Relaxed structures: BaSrTi2O6

One point defect at a time was put into BaSrTi2O6: O vacancy (6-fold site); Ti vacancy; O interstitial. The perfect cell has 30 atoms. Its lattice was held, and the atoms relaxed.

A neutral Ti vacancy in BaSrTi2O6 (I4mm), 30-atom cell, spin-polarized, relaxed in PBEsol (Quantum ESPRESSO):
29
Lattice="-5.5575 0 0 0 -5.5575 0 -2.7788 -2.7788 11.9304" pbc="T T T"
Ti -2.779 -5.558 0.285
O -4.105 -4.232 0.284
O -1.453 -4.232 0.284
O -4.105 -1.326 0.284
O -1.453 -1.326 0.284
Sr -2.779 -2.779 2.134
Ba -5.558 -5.558 2.204
O -2.779 -5.558 2.316
O -5.558 -2.779 2.425
Ti -5.558 -2.779 4.209
Ti -2.779 -5.558 4.272
O -4.168 -4.181 4.3
O -1.389 -4.181 4.3
O -4.168 -1.377 4.3
O -1.389 -1.377 4.3
Sr -5.558 -5.558 6.25
O -2.779 -5.558 6.214
Ba -2.779 -2.779 6.249
O -5.558 -2.779 6.282
O -6.934 -6.947 8.197
O -4.181 -6.947 8.197
O -6.934 -4.168 8.197
O -4.181 -4.168 8.197
Ti -5.558 -2.779 8.227
Ti -2.779 -5.558 8.291
O -2.779 -5.558 10.072
O -5.558 -2.779 10.181
Ba -5.558 -5.558 10.294
Sr -2.779 -2.779 10.364

A neutral O interstitial in BaSrTi2O6 (I4mm), 30-atom cell, relaxed in PBEsol (Quantum ESPRESSO):
31
Lattice="-5.5575 0 0 0 -5.5575 0 -2.7788 -2.7788 11.9304" pbc="T T T"
O -1.337 -4.191 0.243
O -4.139 -4.193 0.256
O -1.392 -1.424 0.309
Ti -2.733 -5.426 0.381
Ti -5.637 -2.755 0.396
O -3.989 -1.384 0.895
O -2.682 -5.389 2.281
O -5.685 -2.859 2.291
Ba -5.564 -5.517 2.381
Sr -2.709 -2.812 2.471
O -4.149 -1.408 4.201
Ti -2.749 -5.54 4.345
O -4.159 -4.165 4.268
O -1.378 -4.184 4.348
Ti -5.533 -2.766 4.346
O -1.394 -1.398 4.251
O -2.79 -5.58 6.212
O -5.554 -2.774 6.209
Sr -5.549 -5.543 6.3
Ba -2.772 -2.774 6.271
O -4.199 -6.964 8.119
O -6.947 -6.975 8.195
O -6.948 -4.191 8.22
O -4.174 -4.19 8.173
Ti -2.783 -5.523 8.274
Ti -5.558 -2.746 8.287
O -2.881 -5.714 10.099
Sr -2.863 -2.655 10.119
Ba -5.52 -5.587 10.157
O -5.451 -2.753 10.169
O -7.219 -4.267 11.466
